Computed properties of Ru2NiCu2 (Immm)

Ru2NiCu2 was modelled from Co2NiCu2 (Immm; itself made from Co by substitution) by replacing Co by Ru.

How was it computed?
PBEsol: plane-wave DFT (VASP), gave the structure
SevenNet-0: machine-learned potential, relaxed for itself

Computing times, on virtual CPUs of a shared Intel Xeon server
Method | k-points | One run
PBEsol (VASP) | 15×15×15 | 2.2 min on 6 CPUs
SevenNet-0 | n/a | under 1 s on 1 CPU
One run is the wall time to compute the 5-atom cell from scratch, at fixed geometry with those k-points, plus any analysis of its bands, orbitals and charges, which differs between methods.

The properties listed below are for a state with no moment on Ni. The density of states is a broadened average over interpolated bands, and can be 20% or more from the value at the Fermi level itself.

Where are the atoms?
Orthorhombic, Immm (No. 71), with a = 2.646 Å, b = 3.591 Å, c = 12.739 Å
Ru 4i (0, 0, 0.2982)
Ni 2c (0, 0, 1/2)
Cu 4i (0, 0, 0.0931)

What does the calculation predict?
Method | Formation energy (eV/atom) | Volume per atom (Å³) | Density of states at E_F (states/eV per atom)
PBEsol | 0.135 | 12.11 | 0.74
SevenNet-0 | 0.164 | 12.54 | n/a

It has no band gap in PBEsol, and the states at the Fermi level are mainly Ru d and Ni d.

What is known of its stability?
At 0 K, SevenNet-0 finds it unstable against strain. In PBEsol it is unstable against its elements.